Relaxed structures: Ti4Mo2AlSn

In Ti4Mo2AlSn, every Mo atom was replaced by Cr or W. Each began in the structure of Ti4Mo2AlSn, and the atoms and the lattice relaxed within its symmetry.

Ti4Cr2AlSn (R-3m), held on the lattice of Ti4Mo2AlSn, relaxed in PBE (GPAW):
{"group": "R-3m", "cell": {"a": 4.541, "c": 22.312}, "sites": [["Al", "3a", 0, 0, 0], ["Cr", "6c", 0, 0, 0.251], ["Sn", "3b", 0, 0, 0.5], ["Ti", "6c", 0, 0, 0.1213], ["Ti", "6c", 0, 0, 0.372]]}
